Ir2PtNiAl4 (Pm)

This crystal was built from Ir2PtNiSi4 (Pm; itself made from PtSi by substitution) by replacing Si by Al.

Structure relaxed by PBE in the program VASP. Relaxed separately: the machine-learned potential PET-OMat-S.

Computing times, on virtual CPUs of a shared server
Method | k-points | One run
PBE (VASP) | 7×10×6 | 3 min on 1 CPU
PET-OMat-S | n/a | under 1 s on 1 CPU
One run is the wall time to compute the 8-atom cell from scratch, at fixed geometry with those k-points, plus any analysis of its bands, orbitals and charges, which differs between methods.

An atom moved by 0.8 Å as the cell relaxed, so its bonds may not be those that it was built with. The cell's proportions changed by 50% as it relaxed. The density of states is a broadened average over interpolated bands, and can be 20% or more from the value at the Fermi level itself. The properties listed below are for a state with no moment on Ni.

data_Ir2PtNiAl4
_symmetry_space_group_name_H-M 'Pm'
_symmetry_Int_Tables_number 6
_cell_length_a 5.239
_cell_length_b 4.041
_cell_length_c 5.566
_cell_angle_alpha 90
_cell_angle_beta 108.29
_cell_angle_gamma 90
loop_
_atom_site_label
_atom_site_fract_x
_atom_site_fract_y
_atom_site_fract_z
Al1 0.8967 0 0.6478
Al2 0.1254 0.5 0.3585
Al3 0.6851 0 0.1058
Al4 0.2913 0.5 0.8839
Ni1 0.1965 0 0.1023
Ir1 0.3765 0 0.6358
Ir2 0.8036 0.5 0.9027
Pt1 0.625 0.5 0.3631

Method | Formation energy (eV/atom) | Volume per atom (Å³) | Bulk modulus (GPa) | Density of states at E_F (states/eV per atom)
PBE | −0.793 | 13.99 | n/a | 0.39
PET-OMat-S | −0.802 | 13.94 | 180 | n/a

It has no band gap in PBE.

At 0 K, PET-OMat-S finds no imaginary vibration in a supercell of 64 atoms.